Relaxed structures from a DFT study of Ce on Si's site in Si3N4 (P63/m)

They can include metastable forms and reference structures, such as a clean host or a free molecule. Learned potentials proposed many of the starting structures, and made any amorphous part.

A periodic cell (CeN48Si35, charge -4, net moment 2 μB), relaxed in DD-RSH-CAM:
84
Lattice="3.8028 -6.5866 5.8122 -7.6055 0 5.8122 -3.8028 -6.5866 -5.8122" pbc="T T T"
N -2.836 -8.674 -2.198
N -6.289 -6.456 -2.221
N -2.388 -4.591 -2.191
Si -4.032 -3.946 -2.045
N -1.43 -10.826 -1.224
Si -6.174 -5.465 -0.824
Si -3.548 -9.341 -0.737
N -5.153 -8.564 -0.728
N -8.965 -6.817 -0.746
N -1.481 -6.756 -0.745
Si -1.571 -5.045 -0.73
N -1.402 -2.019 -0.726
N -4.708 -4.594 -0.604
Ce -0.396 -10.61 0.732
N -7.585 -8.77 0.692
N -2.734 -8.797 0.733
N 0.079 -8.382 0.737
Si -5.991 -8.099 0.715
Si -8.963 -7.719 0.726
Si -1.382 -7.651 0.74
N -6.209 -6.385 0.717
N -3.809 -2.404 0.746
Si -2.288 -1.594 0.72
N -2.346 -4.639 0.76
Si -3.968 -4.062 0.793
Si -2.499 -12.027 1.967
N -3.925 -10.992 2.166
Si -3.583 -9.32 2.188
N -5.162 -8.531 2.181
N -8.945 -6.812 2.208
N -1.488 -6.758 2.218
Si -6.194 -5.465 2.19
Si -9.073 -5.077 2.196
Si -1.534 -5.048 2.223
N -4.757 -4.536 2.223
N 0.046 -4.366 2.216
Si -7.342 -2.65 2.164
Si 0.208 -2.645 2.178
N -1.393 -2.004 2.161
Si 1.458 -5.383 2.284
N -7.501 -4.378 2.273
N -1.356 -10.971 2.688
Si -7.853 -10.46 3.537
N -7.578 -8.753 3.626
N -2.822 -8.731 3.628
Si 1.572 -8.103 3.628
Si -1.408 -7.754 3.635
N -2.411 -4.587 3.64
Si -3.988 -3.917 3.615
N -3.808 -2.222 3.593
Si -2.216 -1.531 3.624
Si -5.183 -1.169 3.632
N -6.26 -11.2 3.67
N -0.017 -8.806 3.681
Si -5.984 -8.101 3.658
Si -8.986 -7.746 3.65
N -6.182 -6.38 3.672
N 1.365 -6.42 3.652
N -6.579 -2.187 3.661
N -3.698 -10.963 5
N -4.812 -4.361 5.035
Si -5.274 -11.667 5.067
Si -3.537 -9.24 5.117
N -5.13 -8.521 5.108
N -1.523 -6.812 5.052
Si -6.183 -5.395 5.111
Si -1.614 -5.097 5.093
N -7.583 -4.382 5.118
N -0.081 -4.423 5.11
Si -7.404 -2.659 5.095
Si 1.377 -5.456 5.322
N -5.866 -11.273 6.541
Si -1.105 -7.65 6.548
N -2.473 -4.651 6.526
Si -3.998 -3.892 6.473
N -6.577 -2.152 6.539
N -2.706 -8.76 6.55
Si -5.945 -7.969 6.56
N 0.601 -6.718 6.558
N -6.01 -6.246 6.575
N -4.784 -4.344 7.883
N -5.134 -8.536 8.001
N -1.542 -6.808 8.041
Si -1.665 -5.09 8.007

A periodic cell (CeN48Si35, charge +1, atomic moments summing to 0.7 μB), relaxed in r2SCAN:
84
Lattice="3.8028 -6.5866 5.8122 -7.6055 0 5.8122 -3.8028 -6.5866 -5.8122" pbc="T T T"
N -2.806 -8.742 -2.171
N -2.354 -4.559 -2.187
N -6.353 -6.403 -2.125
N -1.059 -11.24 -0.836
Si -3.614 -9.234 -0.713
N -5.192 -8.524 -0.726
N -9.048 -6.752 -0.705
N -1.447 -6.761 -0.719
Si -6.173 -5.425 -0.713
Si -1.574 -5.04 -0.718
N -4.747 -4.463 -0.73
N -1.363 -1.871 -0.723
Ce -0.078 -12.545 0.706
N -7.585 -8.78 0.748
N -2.816 -8.732 0.73
N 0.011 -8.689 0.727
Si -6 -8.084 0.742
Si -8.912 -7.73 0.74
Si -1.406 -7.726 0.731
N -6.205 -6.366 0.746
N -2.387 -4.547 0.73
Si -3.998 -3.929 0.716
N -3.847 -2.205 0.7
Si -2.292 -1.551 0.72
Si -5.435 -11.631 2.184
N -3.858 -10.936 2.178
Si -3.61 -9.227 2.181
N -5.201 -8.54 2.2
N -9.04 -6.765 2.195
N -1.45 -6.764 2.175
Si -6.163 -5.425 2.197
Si 1.388 -5.409 2.166
Si -9.055 -4.99 2.209
Si -1.585 -5.047 2.182
N -4.772 -4.422 2.175
N 0.004 -4.359 2.171
N -7.494 -4.343 2.227
Si 0.207 -2.66 2.191
Si -7.371 -2.627 2.185
N -1.357 -1.861 2.163
Si -2.547 -12.008 2.254
N -1.026 -11.275 2.293
N -0.025 -8.824 3.543
Si -0.194 -10.562 3.576
N -2.784 -8.734 3.621
Si 1.555 -8.109 3.591
Si -1.38 -7.731 3.608
N -6.2 -6.373 3.645
N 1.252 -6.412 3.575
N -2.424 -4.581 3.627
Si -4.008 -3.896 3.629
N -3.816 -2.187 3.616
N -6.589 -2.117 3.647
Si -2.241 -1.501 3.649
Si -5.176 -1.122 3.634
N -6.206 -11.175 3.663
Si -7.828 -10.524 3.698
N -7.63 -8.781 3.737
Si -6.025 -8.101 3.663
Si -9.008 -7.73 3.666
Si 1.243 -5.427 5.006
Si -5.26 -11.567 5.074
N -3.697 -10.924 5.064
Si -3.568 -9.21 5.082
N -5.164 -8.548 5.091
N -1.398 -6.78 5.071
Si -6.204 -5.404 5.087
Si -1.633 -5.058 5.083
N -7.589 -4.359 5.103
N -4.825 -4.359 5.078
N -0.064 -4.353 5.085
Si -7.393 -2.655 5.079
N -2.787 -8.718 6.542
Si -5.996 -8.071 6.537
Si -1.399 -7.711 6.531
N 1.313 -6.378 6.536
N -6.116 -6.33 6.528
N -2.456 -4.626 6.538
Si -4.02 -3.913 6.549
N -6.612 -2.065 6.544
N -6.009 -11.182 6.551
N -5.16 -8.537 7.991
N -1.402 -6.767 7.99
N -4.819 -4.376 8.007
